Relaxed structures: CrGa4

Biaxial strain was applied to CrGa4 in the (001) plane. Positive strain is tensile. Indices refer to the conventional cell of the ordered crystal (C2/m). On the cubic axes of the simpler crystal in which Ga and Cr aren't told apart, (001) is of the type {210}. The atoms and the rest of the lattice relaxed, so that the only stress is the imposed one.

CrGa4 (C2/m), -2% biaxial strain in the (001) plane, spin-polarized, relaxed in PBE (GPAW):
{"group": "C2/m", "cell": {"a": 9.512, "b": 3.739, "c": 8.887, "beta": 95.41}, "sites": [["Cr", "2a", 0, 0, 0], ["Cr", "2d", 0, 0.5, 0.5], ["Ga", "4i", 0.0863, 0.5, 0.8017], ["Ga", "4i", 0.0865, 0, 0.3017], ["Ga", "4i", 0.2021, 0, 0.5956], ["Ga", "4i", 0.2021, 0.5, 0.0955]]}

CrGa4 (C2/m), -1% biaxial strain in the (001) plane, spin-polarized, relaxed in PBE (GPAW):
{"group": "C2/m", "cell": {"a": 8.978, "b": 3.778, "c": 6.197, "beta": 130.72}, "sites": [["Cr", "2a", 0, 0, 0], ["Ga", "4i", 0.1081, 0.5, 0.4061], ["Ga", "4i", 0.2153, 0, 0.8269]]}

CrGa4 (C2/m), +1% biaxial strain in the (001) plane, spin-polarized, relaxed in PBE (GPAW):
{"group": "C2/m", "cell": {"a": 9.159, "b": 3.854, "c": 6.212, "beta": 131.89}, "sites": [["Cr", "2a", 0, 0, 0], ["Ga", "4i", 0.1112, 0.5, 0.4104], ["Ga", "4i", 0.2156, 0, 0.8268]]}

CrGa4 (C2/m), +2% biaxial strain in the (001) plane, spin-polarized, relaxed in PBE (GPAW):
{"group": "C2/m", "cell": {"a": 9.223, "b": 3.892, "c": 6.224, "beta": 132.27}, "sites": [["Cr", "2a", 0, 0, 0], ["Ga", "4i", 0.1125, 0.5, 0.8128], ["Ga", "4i", 0.2157, 0, 0.605]]}

CrGa4 (C2/m), +2% biaxial strain in the (001) plane, other dimensions held, spin-polarized, relaxed in PBE (GPAW):
{"group": "C2/m", "cell": {"a": 9.25, "b": 3.892, "c": 6.259, "beta": 131.89}, "sites": [["Cr", "2a", 0, 0, 0], ["Ga", "4i", 0.1115, 0.5, 0.4114], ["Ga", "4i", 0.2162, 0, 0.8273]]}
